Crystal record: GaWCN (P3m1)

This crystal was modelled from AlWCN (P3m1; itself made from WN by substitution) by replacing Al by Ga.

The geometry is from r2SCAN (our DFT code, 500 eV cutoff) under symmetry constraints. Values from PBEsol (our DFT code) follow a separate relaxation.

Computing times, on virtual CPUs of a shared AMD EPYC server
Method | k-points | One run
r2SCAN (our DFT code) | 14×14×7 | 41 s on 1 CPU
r2SCAN (VASP) | 14×14×7 | not given
PBEsol (our DFT code) | 14×14×7 | 21 s on 1 CPU
MS2 (VASP) | 14×14×7 | not given
OFR2 (VASP) | 14×14×7 | not given
HSE06 (our DFT code) | 11×11×6 | 54 s on 2 CPUs
RPA@r2SCAN (VASP) | n/a | not given
One run is the wall time to compute the 4-atom cell from scratch, at fixed geometry with those k-points, plus any analysis of its bands, orbitals and charges, which differs between methods. The RPA's time for a cell covers about twenty starts of its program, on the primitive cell and several k-meshes, which count as one run.

The formation energy's elemental references include diamond-cubic C. The plasma energy is the unscreened one, from the bands' slopes on the Fermi surface, which was sampled on a fine grid of its own, and not on the k-mesh. It is not the plasmon's energy, which is shifted by transitions between bands. Among metals that have been measured, Drude fits to optical data mostly come within 10% of such values for simple and noble metals. They are up to about 40% lower for transition metals and their compounds, and lower still for strongly correlated ones. The mean over directions is a root mean square. Spin-orbit coupling can matter with W: in tests on metals with 5d elements, it lowered the plasma energy by 5% typically and 17% at most. The product ρλ of resistivity and mean free path follows from the Fermi surface alone, which was sampled on a fine grid of its own, and not on the k-mesh. It assumes one mean free path λ for all electrons, and gives neither ρ nor λ by itself. The smaller it is, the less resistivity a thin film's or wire's surfaces add. As a guide to real films it is rough: among metals that have been measured, fits to resistivity against thickness match it for some, and are larger for most, at times tenfold. The mean over directions is a harmonic one. Spin-orbit coupling can matter with W: in tests on W and Pt, it raised ρλ by 10 to 25%.

The crystal is trigonal (P3m1). Its primitive cell in POSCAR format:
GaWCN
1.0
3.1432 0 0
-1.5716 2.7221 0
0 0 5.7097
C N Ga W
1 1 1 1
Direct
0.6667 0.3333 0.5178
0.3333 0.6667 0.001
0.6667 0.3333 0.873
0.3333 0.6667 0.3582

At 0 K, the machine-learned potential PET-OMat-S finds no imaginary vibration in a supercell of 16 atoms. In r2SCAN it is unstable against its elements. The RPA's numerical error is about 5 meV per atom in a crystal with a clear gap and 15 in one without, or at times three times that, so it doesn't resolve smaller differences. In RPA@r2SCAN (VASP), at the r2SCAN geometry, this crystal's formation energy from the elements is 0.178 eV/atom.

Method | Formation energy (eV/atom) | Volume per atom (Å³) | Drude plasma energy (mean over directions), in eV | Resistivity times mean free path, ρλ (mean over directions), in 10⁻¹⁶ Ω m²
r2SCAN | 0.079 | 12.21 | 3.38 | 22.4
PBEsol | 0.129 | 12.10 | 3.42 | 21.3

It has no band gap in r2SCAN, and the states at the Fermi level are mainly W d. It has none in HSE06 either.